Orthorhombic Hf3Nb5C7N from first principles

This crystal was built from Hf3Nb5N8 (Amm2; itself made from NbN by substitution) by replacing 87.5% of the N by C in an ordered pattern.

We optimised the atoms and lattice with plane-wave r2SCAN in VASP, keeping the symmetry. For comparison we relaxed it with PBE (VASP) and the machine-learned potential PET-MAD-S 1.6.

Computing times, on virtual CPUs of a shared server
Method | k-points | One run
r2SCAN (VASP) | 7×6×6 | not given
r2SCAN (GPAW) | 7×6×6 | 13 min on 8 CPUs
PBE (VASP) | 7×6×6 | not given
PET-MAD-S 1.6 | n/a | under 1 s on 1 CPU
One run is the wall time to compute the 16-atom cell from scratch, at fixed geometry with those k-points, plus any analysis of its bands, orbitals and charges, which differs between methods.

The formation energy's elemental references include diamond-cubic C. The density of states is a broadened average over interpolated bands, and can be 20% or more from the value at the Fermi level itself.

The crystal is orthorhombic (Amm2). Its primitive cell in POSCAR format:
Hf3Nb5C7N
1.0
0 0 4.518
7.1614 0.0065 0
4.2973 5.7288 0
C N Nb Hf
7 1 5 3
Direct
0 0.0015 0.0015
0.5 0.3742 0.8766
0 0.5003 0.5003
0.5 0.1261 0.6226
0 0.2479 0.2479
0.5 0.8766 0.3742
0.5 0.6226 0.1261
0 0.7515 0.7515
0.5 0.5037 0.5037
0.5 0.2476 0.2476
0 0.8774 0.3655
0.5 0.0018 0.0018
0 0.3655 0.8774
0.5 0.7496 0.7496
0 0.128 0.6256
0 0.6256 0.128

Property | r2SCAN | PBE | PET-MAD-S 1.6
Formation energy (eV/atom) | −1.001 | −0.872 | −0.974
Volume per atom (Å³) | 11.58 | 11.63 | 11.60
Bulk modulus (GPa) | n/a | n/a | 262
Density of states within 0.4 eV of E_F (states/eV per atom) | 0.29 | 0.31 | n/a

It has no band gap in r2SCAN, and the states at the Fermi level are mainly Nb d.

At 0 K, PET-MAD-S 1.6 finds no imaginary vibration in a supercell of 32 atoms.